Relaxed structures: NaBrF2

Biaxial strain was applied to NaBrF2 in the (0001) plane. Positive strain is tensile. Indices refer to the conventional cell of the ordered crystal (R-3m). The atoms and the rest of the lattice relaxed, so that the only stress is the imposed one.

NaBrF2 (R-3m), relaxed in HSE06 (VASP):
{"group": "R-3m", "cell": {"a": 3.788, "c": 17.858}, "sites": [["Br", "3b", 0, 0, 0.5], ["F", "6c", 0, 0, 0.3894], ["Na", "3a", 0, 0, 0]]}

NaBrF2 (R-3m), relaxed in rSCAN (GPAW):
{"group": "R-3m", "cell": {"a": 3.752, "c": 17.733}, "sites": [["Br", "3b", 0, 0, 0.5], ["F", "6c", 0, 0, 0.3873], ["Na", "3a", 0, 0, 0]]}

NaBrF2 (R-3m), relaxed in rMS-RPBEl (VASP):
{"group": "R-3m", "cell": {"a": 3.992, "c": 18.076}, "sites": [["Br", "3b", 0, 0, 0.5], ["F", "6c", 0, 0, 0.3889], ["Na", "3a", 0, 0, 0]]}

NaBrF2 (R-3m), relaxed in WC (SIESTA):
{"group": "R-3m", "cell": {"a": 3.821, "c": 17.854}, "sites": [["Br", "3b", 0, 0, 0.5], ["F", "6c", 0, 0, 0.3871], ["Na", "3a", 0, 0, 0]]}

NaBrF2 (R-3m), -1.2% biaxial strain in the (0001) plane, relaxed in HSE06 (VASP):
{"group": "R-3m", "cell": {"a": 3.742, "c": 17.976}, "sites": [["Br", "3b", 0, 0, 0.5], ["F", "6c", 0, 0, 0.3901], ["Na", "3a", 0, 0, 0]]}

NaBrF2 (R-3m), -1.2% biaxial strain in the (0001) plane, relaxed in PBEsol (VASP):
{"group": "R-3m", "cell": {"a": 3.722, "c": 17.881}, "sites": [["Br", "3b", 0, 0, 0.5], ["F", "6c", 0, 0, 0.3886], ["Na", "3a", 0, 0, 0]]}

NaBrF2 (R-3m), -1.2% biaxial strain in the (0001) plane, relaxed in r2SCAN (VASP):
{"group": "R-3m", "cell": {"a": 3.698, "c": 17.829}, "sites": [["Br", "3b", 0, 0, 0.5], ["F", "6c", 0, 0, 0.3881], ["Na", "3a", 0, 0, 0]]}

NaBrF2 (R-3m), -1.2% biaxial strain in the (0001) plane, relaxed in rSCAN (GPAW):
{"group": "R-3m", "cell": {"a": 3.707, "c": 17.864}, "sites": [["Br", "3b", 0, 0, 0.5], ["F", "6c", 0, 0, 0.3881], ["Na", "3a", 0, 0, 0]]}

NaBrF2 (R-3m), -1.2% biaxial strain in the (0001) plane, relaxed in WC (SIESTA):
{"group": "R-3m", "cell": {"a": 3.775, "c": 17.971}, "sites": [["Br", "3b", 0, 0, 0.5], ["F", "6c", 0, 0, 0.3878], ["Na", "3a", 0, 0, 0]]}

NaBrF2 (R-3m), -2.4% biaxial strain in the (0001) plane, relaxed in HSE06 (VASP):
{"group": "R-3m", "cell": {"a": 3.697, "c": 18.092}, "sites": [["Br", "3b", 0, 0, 0.5], ["F", "6c", 0, 0, 0.3908], ["Na", "3a", 0, 0, 0]]}

NaBrF2 (R-3m), -2.4% biaxial strain in the (0001) plane, relaxed in PBEsol (VASP):
{"group": "R-3m", "cell": {"a": 3.677, "c": 18.008}, "sites": [["Br", "3b", 0, 0, 0.5], ["F", "6c", 0, 0, 0.3894], ["Na", "3a", 0, 0, 0]]}

NaBrF2 (R-3m), -2.4% biaxial strain in the (0001) plane, relaxed in r2SCAN (VASP):
{"group": "R-3m", "cell": {"a": 3.653, "c": 17.956}, "sites": [["Br", "3b", 0, 0, 0.5], ["F", "6c", 0, 0, 0.3888], ["Na", "3a", 0, 0, 0]]}

NaBrF2 (R-3m), -2.4% biaxial strain in the (0001) plane, relaxed in rSCAN (GPAW):
{"group": "R-3m", "cell": {"a": 3.662, "c": 18.001}, "sites": [["Br", "3b", 0, 0, 0.5], ["F", "6c", 0, 0, 0.3889], ["Na", "3a", 0, 0, 0]]}

NaBrF2 (R-3m), -2.4% biaxial strain in the (0001) plane, relaxed in WC (SIESTA):
{"group": "R-3m", "cell": {"a": 3.729, "c": 18.11}, "sites": [["Br", "3b", 0, 0, 0.5], ["F", "6c", 0, 0, 0.3886], ["Na", "3a", 0, 0, 0]]}

NaBrF2 (R-3m), -3.6% biaxial strain in the (0001) plane, relaxed in HSE06 (VASP):
{"group": "R-3m", "cell": {"a": 3.651, "c": 18.213}, "sites": [["Br", "3b", 0, 0, 0.5], ["F", "6c", 0, 0, 0.3914], ["Na", "3a", 0, 0, 0]]}

NaBrF2 (R-3m), -3.6% biaxial strain in the (0001) plane, relaxed in PBEsol (VASP):
{"group": "R-3m", "cell": {"a": 3.632, "c": 18.135}, "sites": [["Br", "3b", 0, 0, 0.5], ["F", "6c", 0, 0, 0.3901], ["Na", "3a", 0, 0, 0]]}

NaBrF2 (R-3m), -3.6% biaxial strain in the (0001) plane, relaxed in r2SCAN (VASP):
{"group": "R-3m", "cell": {"a": 3.608, "c": 18.092}, "sites": [["Br", "3b", 0, 0, 0.5], ["F", "6c", 0, 0, 0.3896], ["Na", "3a", 0, 0, 0]]}

NaBrF2 (R-3m), -3.6% biaxial strain in the (0001) plane, relaxed in rSCAN (GPAW):
{"group": "R-3m", "cell": {"a": 3.617, "c": 18.111}, "sites": [["Br", "3b", 0, 0, 0.5], ["F", "6c", 0, 0, 0.3896], ["Na", "3a", 0, 0, 0]]}

NaBrF2 (R-3m), -3.6% biaxial strain in the (0001) plane, relaxed in rMS-RPBEl (VASP):
{"group": "R-3m", "cell": {"a": 3.847, "c": 18.407}, "sites": [["Br", "3b", 0, 0, 0.5], ["F", "6c", 0, 0, 0.3907], ["Na", "3a", 0, 0, 0]]}

NaBrF2 (R-3m), -3.6% biaxial strain in the (0001) plane, relaxed in WC (SIESTA):
{"group": "R-3m", "cell": {"a": 3.683, "c": 18.234}, "sites": [["Br", "3b", 0, 0, 0.5], ["F", "6c", 0, 0, 0.3893], ["Na", "3a", 0, 0, 0]]}

NaBrF2 (R-3m), -3.6% biaxial strain in the (0001) plane, other dimensions held, relaxed in HSE06 (VASP):
{"group": "R-3m", "cell": {"a": 3.651, "c": 17.859}, "sites": [["Br", "3b", 0, 0, 0.5], ["F", "6c", 0, 0, 0.3898], ["Na", "3a", 0, 0, 0]]}

NaBrF2 (R-3m), -3.6% biaxial strain in the (0001) plane, other dimensions held, relaxed in PBEsol (VASP):
{"group": "R-3m", "cell": {"a": 3.632, "c": 17.755}, "sites": [["Br", "3b", 0, 0, 0.5], ["F", "6c", 0, 0, 0.3883], ["Na", "3a", 0, 0, 0]]}

NaBrF2 (R-3m), -3.6% biaxial strain in the (0001) plane, other dimensions held, relaxed in r2SCAN (VASP):
{"group": "R-3m", "cell": {"a": 3.608, "c": 17.699}, "sites": [["Br", "3b", 0, 0, 0.5], ["F", "6c", 0, 0, 0.3878], ["Na", "3a", 0, 0, 0]]}

NaBrF2 (R-3m), -3.6% biaxial strain in the (0001) plane, other dimensions held, relaxed in rSCAN (GPAW):
{"group": "R-3m", "cell": {"a": 3.617, "c": 17.734}, "sites": [["Br", "3b", 0, 0, 0.5], ["F", "6c", 0, 0, 0.3878], ["Na", "3a", 0, 0, 0]]}

NaBrF2 (R-3m), -3.6% biaxial strain in the (0001) plane, other dimensions held, relaxed in WC (SIESTA):
{"group": "R-3m", "cell": {"a": 3.683, "c": 17.854}, "sites": [["Br", "3b", 0, 0, 0.5], ["F", "6c", 0, 0, 0.3875], ["Na", "3a", 0, 0, 0]]}
